Relaxed structures: Hf3Zr2TiN6

Films of Hf3Zr2TiN6 with (100) faces were cut to different thicknesses. Each has the bulk's composition, and bare surfaces. Indices refer to the conventional cell of the ordered crystal (C2/m). The in-plane lattice was held at the bulk's, and all atoms relaxed.

The (100) surface of Hf3Zr2TiN6 (C2/m), 4.7 Å film, relaxed in PBEsol (VASP):
12
Lattice="4.4728 0 0 0 6.3411 0 0 0 16.2222" pbc="T T F"
N 2.236 0.04 6.642
Zr 0 3.12 6.576
N 2.236 3.155 6.604
Hf 0 0.057 6.682
N 0 1.591 8.111
Ti 2.236 1.591 8.111
N 0 4.762 8.111
Hf 2.236 4.762 8.111
Hf 0 3.126 9.54
N 2.236 0.028 9.619
Zr 0 0.063 9.646
N 2.236 3.143 9.58

The (100) surface of Hf3Zr2TiN6 (C2/m), 9.5 Å film, relaxed in PBEsol (VASP):
24
Lattice="4.4728 0 0 0 6.3411 0 0 0 20.9696" pbc="T T F"
N 2.236 0.056 6.638
Zr 0 3.138 6.597
N 2.236 3.143 6.63
Hf 0 0.057 6.672
Ti 2.236 1.614 7.988
Hf 2.236 4.766 8.031
N 0 1.597 8.101
N 0 4.77 8.07
Hf 0 3.165 9.636
Zr 0 0.026 9.691
N 2.236 3.194 9.671
N 2.236 6.33 9.678
N 0 1.615 11.291
Zr 2.236 1.578 11.278
N 0 4.751 11.299
Hf 2.236 4.78 11.334
N 2.236 0.007 12.869
Hf 0 3.179 12.939
N 2.236 3.175 12.9
Ti 0 6.331 12.982
N 0 1.548 14.331
Hf 2.236 1.547 14.298
N 0 4.802 14.34
Zr 2.236 4.807 14.373

The (100) surface of Hf3Zr2TiN6 (C2/m), 14.2 Å film, relaxed in PBEsol (VASP):
36
Lattice="4.4728 0 0 0 6.3411 0 0 0 25.717" pbc="T T F"
Zr 0 3.142 6.586
N 2.236 3.144 6.635
Hf 0 0.058 6.676
N 2.236 0.062 6.651
Ti 2.236 1.614 7.979
Hf 2.236 4.769 8.028
N 0 1.602 8.09
N 0 4.769 8.058
Hf 0 3.168 9.635
Zr 0 0.026 9.702
N 2.236 3.195 9.676
N 2.236 6.336 9.675
N 0 1.617 11.297
Zr 2.236 1.571 11.282
N 0 4.753 11.294
Hf 2.236 4.793 11.32
Ti 0 0.012 12.859
N 2.236 0.012 12.859
Hf 0 3.183 12.859
N 2.236 3.183 12.859
N 0 1.613 14.423
Hf 2.236 1.572 14.397
N 0 4.749 14.42
Zr 2.236 4.795 14.435
N 2.236 0.03 16.042
N 2.236 3.17 16.042
Zr 0 6.339 16.015
Hf 0 3.198 16.082
N 0 4.764 17.627
N 0 1.597 17.659
Hf 2.236 1.597 17.689
Ti 2.236 4.752 17.738
Hf 0 6.308 19.041
Zr 0 3.224 19.131
N 2.236 3.221 19.082
N 2.236 6.304 19.066
